Relaxed structures: Cd4SnSiO8

In Cd4SnSiO8, every Sn atom was replaced by Ge or Hf. Each began in the structure of Cd4SnSiO8, and the atoms and the lattice relaxed within its symmetry.

Cd4SnSiO8 (P2/m), unstable to distortion according to a learned potential, relaxed in HSE06 (VASP):
{"group": "P2/m", "cell": {"a": 5.534, "b": 3.073, "c": 9.78, "beta": 92.23}, "sites": [["Cd", "2n", 0.0582, 0.5, 0.3379], ["Cd", "2n", 0.4412, 0.5, 0.8085], ["O", "2m", 0.1322, 0, 0.8058], ["O", "2m", 0.3754, 0, 0.3359], ["O", "2n", 0.2381, 0.5, 0.0478], ["O", "2n", 0.2973, 0.5, 0.5419], ["Si", "1g", 0.5, 0, 0.5], ["Sn", "1a", 0, 0, 0]]}

Cd4GeSiO8 (P2/m), relaxed in HSE06 (VASP):
{"group": "P2/m", "cell": {"a": 5.468, "b": 2.974, "c": 9.643, "beta": 90.56}, "sites": [["Cd", "2n", 0.058, 0.5, 0.3315], ["Cd", "2n", 0.4421, 0.5, 0.8213], ["Ge", "1a", 0, 0, 0], ["O", "2m", 0.1227, 0, 0.8199], ["O", "2m", 0.3806, 0, 0.3319], ["O", "2n", 0.2197, 0.5, 0.0434], ["O", "2n", 0.2942, 0.5, 0.5423], ["Si", "1g", 0.5, 0, 0.5]]}

Cd4GeSiO8 (P2/m), relaxed in PBEsol (VASP):
{"group": "P2/m", "cell": {"a": 5.465, "b": 2.971, "c": 9.669, "beta": 90.37}, "sites": [["Cd", "2n", 0.058, 0.5, 0.3322], ["Cd", "2n", 0.442, 0.5, 0.8223], ["Ge", "1a", 0, 0, 0], ["O", "2m", 0.1209, 0, 0.818], ["O", "2m", 0.382, 0, 0.3305], ["O", "2n", 0.2229, 0.5, 0.0415], ["O", "2n", 0.2929, 0.5, 0.5414], ["Si", "1g", 0.5, 0, 0.5]]}

Cd4HfSiO8 (P2/m), unstable to distortion according to a learned potential, relaxed in HSE06 (VASP):
{"group": "P2/m", "cell": {"a": 5.514, "b": 3.087, "c": 9.9, "beta": 93.37}, "sites": [["Cd", "2n", 0.0514, 0.5, 0.3384], ["Cd", "2n", 0.4476, 0.5, 0.802], ["Hf", "1a", 0, 0, 0], ["O", "2m", 0.1422, 0, 0.8078], ["O", "2m", 0.3665, 0, 0.3389], ["O", "2n", 0.2317, 0.5, 0.056], ["O", "2n", 0.299, 0.5, 0.543], ["Si", "1g", 0.5, 0, 0.5]]}

Cd4HfSiO8 (P2/m), unstable to distortion according to a learned potential, relaxed in PBEsol (VASP):
{"group": "P2/m", "cell": {"a": 5.495, "b": 3.077, "c": 9.915, "beta": 93.1}, "sites": [["Cd", "2n", 0.0507, 0.5, 0.3388], ["Cd", "2n", 0.4475, 0.5, 0.8039], ["Hf", "1a", 0, 0, 0], ["O", "2m", 0.1398, 0, 0.807], ["O", "2m", 0.3676, 0, 0.3369], ["O", "2n", 0.2345, 0.5, 0.0537], ["O", "2n", 0.2979, 0.5, 0.5421], ["Si", "1g", 0.5, 0, 0.5]]}

Cd4GeSiO8 (P2/m), held on the lattice of Cd4SnSiO8, relaxed in HSE06 (VASP):
{"group": "P2/m", "cell": {"a": 5.534, "b": 3.073, "c": 9.782, "beta": 92.25}, "sites": [["Cd", "2n", 0.0598, 0.5, 0.3307], ["Cd", "2n", 0.4413, 0.5, 0.8182], ["Ge", "1a", 0, 0, 0], ["O", "2m", 0.126, 0, 0.8225], ["O", "2m", 0.3811, 0, 0.3332], ["O", "2n", 0.2157, 0.5, 0.047], ["O", "2n", 0.2937, 0.5, 0.5402], ["Si", "1g", 0.5, 0, 0.5]]}

Cd4GeSiO8 (P2/m), held on the lattice of Cd4SnSiO8, relaxed in PBEsol (VASP):
{"group": "P2/m", "cell": {"a": 5.533, "b": 3.069, "c": 9.773, "beta": 91.78}, "sites": [["Cd", "2n", 0.0604, 0.5, 0.3313], ["Cd", "2n", 0.4398, 0.5, 0.8198], ["Ge", "1a", 0, 0, 0], ["O", "2m", 0.1217, 0, 0.8196], ["O", "2m", 0.3842, 0, 0.3309], ["O", "2n", 0.2201, 0.5, 0.0433], ["O", "2n", 0.2923, 0.5, 0.539], ["Si", "1g", 0.5, 0, 0.5]]}
